Relaxed structures: HfSiO4

One point defect at a time was put into HfSiO4: Si vacancy; Hf vacancy. The perfect cell has 24 atoms. Its lattice was held, and the atoms relaxed.

A neutral Si vacancy in HfSiO4 (F-43m), 24-atom cell, spin-polarized, relaxed in PBEsol:
23
Lattice="-4.7379 3.3502 -5.8027 4.7379 -3.3502 -5.8027 -4.7379 -6.7004 0" pbc="T T T"
Si -3.566 -2.572 -10.135
O -1.927 -2.632 -10.149
O -4.095 -3.259 -8.723
O 0.621 -1.599 -8.605
O -1.921 -7.471 -7.362
Si -3.56 -7.489 -7.295
O -4.089 -5.923 -7.182
Si -8.271 -4.175 -7.223
O -6.626 -4.148 -7.18
Hf -4.712 -4.082 -7.07
O 0.674 -1.57 -5.951
O -4.099 1.753 -5.906
O 0.622 -6.654 -5.692
O -4.488 -3.05 -5.279
O -4.115 -1.091 -4.709
O -1.873 -2.526 -4.386
Hf 0.082 -2.514 -4.356
Hf -4.727 0.741 -4.385
O 0.664 -4.37 -4.338
O -4.083 -3.571 -3.306
O 0.721 -1.599 -2.766
Hf -4.72 -4.174 -1.555
O -4.105 -6.001 -1.419

A neutral Hf vacancy in HfSiO4 (F-43m), 24-atom cell, spin-polarized, relaxed in PBEsol:
23
Lattice="-4.7379 3.3502 -5.8027 4.7379 -3.3502 -5.8027 -4.7379 -6.7004 0" pbc="T T T"
Hf 0.005 -2.507 -10.151
O -1.923 -2.43 -10.136
O -4.201 -2.54 -8.625
O 0.71 -1.592 -8.605
O -6.866 -4.693 -7.845
O -3.388 -5.915 -7.41
Si -3.426 -7.549 -7.294
O -1.819 -7.815 -7.155
Hf 0.111 -7.62 -7.067
O 0.516 -1.419 -5.994
O -4.099 1.685 -5.964
O 0.636 -6.736 -5.439
O -4.577 -3.589 -5.067
O 0.674 -4.182 -4.612
O -2.074 -2.579 -4.536
Hf -0.155 -2.429 -4.498
Si 1.194 -5.703 -4.312
O -4.151 -0.996 -4.29
Si -3.666 -2.541 -4.198
O 0.276 -1.552 -2.819
O -3.962 -3.16 -2.714
Si 1.101 -0.948 -1.541
O -3.903 -6.05 -1.38
